Relaxed structures: Au4Cu

Films of Au4Cu with (10-11) faces were cut to different thicknesses. Each has the bulk's composition, and bare surfaces. Indices refer to the conventional cell of the ordered crystal (R-3m). On the cubic axes of the simpler crystal in which Cu and Au aren't told apart, (10-11) is of the type {733}. The in-plane lattice was held at the bulk's, and all atoms relaxed.

Au4Cu (R-3m), relaxed in PBE:
{"group": "R-3m", "cell": {"a": 2.917, "c": 34.489}, "sites": [["Au", "6c", 0, 0, 0.2019], ["Au", "6c", 0, 0, 0.3939], ["Cu", "3a", 0, 0, 0]]}

The (10-11) surface of Au4Cu (R-3m), 5.0 Å film, relaxed in PBE:
10
Lattice="11.6191 0 0 -0.3661 2.8936 0 0 0 17.5036" pbc="T T F"
Au 9.354 2.653 6.509
Au 4.526 0.573 7.44
Au 6.729 2.321 7.505
Cu 11.347 1.435 7.686
Au 1.941 0.246 8.455
Au 8.946 1.132 9.049
Cu 10.793 2.835 9.818
Au 3.792 1.95 9.998
Au 6.361 0.805 10.063
Au 1.167 1.618 10.995

The (10-11) surface of Au4Cu (R-3m), 7.6 Å film, relaxed in PBE:
15
Lattice="11.6191 0 0 -0.3661 2.8936 0 0 0 20.0228" pbc="T T F"
Au 9.197 2.634 6.683
Au 4.463 0.565 7.079
Cu 11.273 1.426 7.79
Au 6.584 2.303 7.856
Au 1.912 0.242 8.335
Au 8.978 1.136 9.133
Au 4.021 1.979 9.537
Cu 10.887 2.847 10.011
Au 6.5 0.822 10.485
Au 1.543 1.665 10.889
Au 8.609 2.559 11.688
Au 3.937 0.498 12.167
Cu 10.867 1.375 12.233
Au 6.058 2.236 12.944
Au 1.324 0.167 13.34

The (10-11) surface of Au4Cu (R-3m), 10.1 Å film, relaxed in PBE:
20
Lattice="11.6191 0 0 -0.3661 2.8936 0 0 0 22.5419" pbc="T T F"
Au 9.183 2.632 6.652
Au 4.418 0.559 7.059
Cu 11.25 1.423 7.779
Au 6.536 2.297 7.839
Au 1.877 0.237 8.378
Au 8.926 1.129 9.082
Au 3.975 1.973 9.512
Cu 10.868 2.845 10.014
Au 6.488 0.821 10.518
Au 1.442 1.652 10.969
Au 8.713 2.572 11.572
Au 4.033 0.51 12.024
Cu 10.906 1.38 12.528
Au 6.179 2.252 13.03
Au 1.595 0.202 13.46
Au 8.644 1.094 14.164
Au 3.619 1.928 14.703
Cu 10.524 2.801 14.763
Au 6.103 0.772 15.483
Au 0.972 1.593 15.89
